Relaxed structures: CuGeO3

In CuGeO3, one Cu atom in 6 was replaced by Co, Sn or Pt. All runs used one cell of 30 atoms, in which the atoms and the lattice relaxed.

Co substituting for Cu in CuGeO3 (Pmma), 1 in 6, spin-polarized, not the ground state, relaxed in r2SCAN+rVV10:
{"group": "P-1", "cell": {"a": 5.658, "b": 7.622, "c": 8.163, "alpha": 89.0, "beta": 88.66, "gamma": 82.08}, "sites": [["Co", "1a", 0, 0, 0], ["Cu", "1b", 0, 0, 0.5], ["Cu", "2i", 0.3319, 0.6661, 0.4991], ["Cu", "2i", 0.336, 0.6653, 0.9995], ["Ge", "2i", 0.1241, 0.3135, 0.2487], ["Ge", "2i", 0.2078, 0.3541, 0.755], ["Ge", "2i", 0.4601, 0.9786, 0.2482], ["O", "2i", 0.0114, 0.7563, 0.5717], ["O", "2i", 0.0245, 0.7558, 0.9172], ["O", "2i", 0.0966, 0.5491, 0.2471], ["O", "2i", 0.2329, 0.1176, 0.7601], ["O", "2i", 0.3189, 0.9034, 0.0816], ["O", "2i", 0.3222, 0.91, 0.4272], ["O", "2i", 0.3477, 0.4244, 0.9257], ["O", "2i", 0.35, 0.4234, 0.5784], ["O", "2i", 0.4278, 0.2141, 0.2444]]}

Co substituting for Cu in CuGeO3 (Pmma), 1 in 6, spin-polarized, not the ground state, relaxed in rVV10:
{"group": "P-1", "cell": {"a": 5.765, "b": 7.766, "c": 8.292, "alpha": 89.89, "beta": 89.82, "gamma": 82.09}, "sites": [["Co", "1a", 0, 0, 0], ["Cu", "1b", 0, 0, 0.5], ["Cu", "2i", 0.3336, 0.6667, 0.9995], ["Cu", "2i", 0.3338, 0.6661, 0.4997], ["Ge", "2i", 0.1233, 0.3099, 0.2491], ["Ge", "2i", 0.2112, 0.3558, 0.7508], ["Ge", "2i", 0.4552, 0.9789, 0.2473], ["O", "2i", 0.0156, 0.7663, 0.9262], ["O", "2i", 0.0178, 0.7587, 0.5761], ["O", "2i", 0.0934, 0.5453, 0.2453], ["O", "2i", 0.2394, 0.1189, 0.7588], ["O", "2i", 0.3092, 0.9126, 0.0708], ["O", "2i", 0.3169, 0.9074, 0.4219], ["O", "2i", 0.3473, 0.4231, 0.5731], ["O", "2i", 0.3494, 0.425, 0.9261], ["O", "2i", 0.4288, 0.2144, 0.2478]]}

Sn substituting for Cu in CuGeO3 (Pmma), 1 in 6, spin-polarized, not the ground state, relaxed in r2SCAN+rVV10:
{"group": "P-1", "cell": {"a": 5.641, "b": 7.695, "c": 8.281, "alpha": 87.8, "beta": 87.09, "gamma": 83.48}, "sites": [["Cu", "1b", 0, 0, 0.5], ["Cu", "2i", 0.3321, 0.6613, 0.498], ["Cu", "2i", 0.339, 0.6604, 0.0008], ["Ge", "2i", 0.132, 0.3155, 0.2526], ["Ge", "2i", 0.205, 0.3565, 0.7596], ["Ge", "2i", 0.4672, 0.9838, 0.252], ["O", "2i", 0.0106, 0.7553, 0.5715], ["O", "2i", 0.0263, 0.762, 0.9068], ["O", "2i", 0.101, 0.5482, 0.2364], ["O", "2i", 0.2217, 0.1117, 0.7869], ["O", "2i", 0.3151, 0.9065, 0.09], ["O", "2i", 0.3332, 0.9075, 0.4273], ["O", "2i", 0.3427, 0.4215, 0.925], ["O", "2i", 0.3434, 0.4163, 0.5781], ["O", "2i", 0.4347, 0.2168, 0.2361], ["Sn", "1a", 0, 0, 0]]}

Sn substituting for Cu in CuGeO3 (Pmma), 1 in 6, spin-polarized, not the ground state, relaxed in rVV10:
{"group": "P-1", "cell": {"a": 5.744, "b": 7.845, "c": 8.448, "alpha": 87.97, "beta": 87.31, "gamma": 83.84}, "sites": [["Cu", "1b", 0, 0, 0.5], ["Cu", "2i", 0.332, 0.662, 0.4979], ["Cu", "2i", 0.3365, 0.6623, 0.0012], ["Ge", "2i", 0.1305, 0.3153, 0.2546], ["Ge", "2i", 0.2082, 0.3579, 0.7582], ["Ge", "2i", 0.4663, 0.9837, 0.2536], ["O", "2i", 0.0121, 0.7565, 0.57], ["O", "2i", 0.0267, 0.7601, 0.9082], ["O", "2i", 0.0993, 0.5481, 0.2369], ["O", "2i", 0.2228, 0.1122, 0.7851], ["O", "2i", 0.3153, 0.9046, 0.0902], ["O", "2i", 0.3313, 0.9082, 0.4293], ["O", "2i", 0.3437, 0.4166, 0.5747], ["O", "2i", 0.3503, 0.4252, 0.9225], ["O", "2i", 0.4336, 0.2173, 0.2361], ["Sn", "1a", 0, 0, 0]]}

Pt substituting for Cu in CuGeO3 (Pmma), 1 in 6, spin-polarized, not the ground state, relaxed in r2SCAN+rVV10:
{"group": "P-1", "cell": {"a": 5.781, "b": 7.736, "c": 8.148, "alpha": 87.96, "beta": 87.3, "gamma": 80.87}, "sites": [["Cu", "1b", 0, 0, 0.5], ["Cu", "2i", 0.3342, 0.6668, 0.4999], ["Cu", "2i", 0.3369, 0.6606, 0.9987], ["Ge", "2i", 0.115, 0.3089, 0.745], ["Ge", "2i", 0.2155, 0.3584, 0.2613], ["Ge", "2i", 0.4488, 0.9731, 0.7434], ["O", "2i", 0.0138, 0.7435, 0.0628], ["O", "2i", 0.0302, 0.7639, 0.4152], ["O", "2i", 0.0835, 0.5415, 0.7355], ["O", "2i", 0.2548, 0.1274, 0.2751], ["O", "2i", 0.3031, 0.9024, 0.5821], ["O", "2i", 0.3354, 0.9028, 0.9345], ["O", "2i", 0.3486, 0.4236, 0.0772], ["O", "2i", 0.3549, 0.4296, 0.4263], ["O", "2i", 0.412, 0.2055, 0.7405], ["Pt", "1a", 0, 0, 0]]}

Pt substituting for Cu in CuGeO3 (Pmma), 1 in 6, spin-polarized, not the ground state, relaxed in rVV10:
{"group": "P-1", "cell": {"a": 5.886, "b": 7.883, "c": 8.299, "alpha": 88.31, "beta": 87.78, "gamma": 81.02}, "sites": [["Cu", "1b", 0, 0, 0.5], ["Cu", "2i", 0.3343, 0.6667, 0.4997], ["Cu", "2i", 0.337, 0.6607, 0.9986], ["Ge", "2i", 0.1146, 0.3087, 0.7454], ["Ge", "2i", 0.2169, 0.3591, 0.26], ["Ge", "2i", 0.4484, 0.9729, 0.7437], ["O", "2i", 0.0147, 0.7452, 0.0626], ["O", "2i", 0.0291, 0.7635, 0.4177], ["O", "2i", 0.0831, 0.5415, 0.7384], ["O", "2i", 0.254, 0.1273, 0.2703], ["O", "2i", 0.3052, 0.9033, 0.5789], ["O", "2i", 0.3331, 0.903, 0.9346], ["O", "2i", 0.349, 0.424, 0.0757], ["O", "2i", 0.3534, 0.4286, 0.4291], ["O", "2i", 0.4125, 0.2058, 0.743], ["Pt", "1a", 0, 0, 0]]}
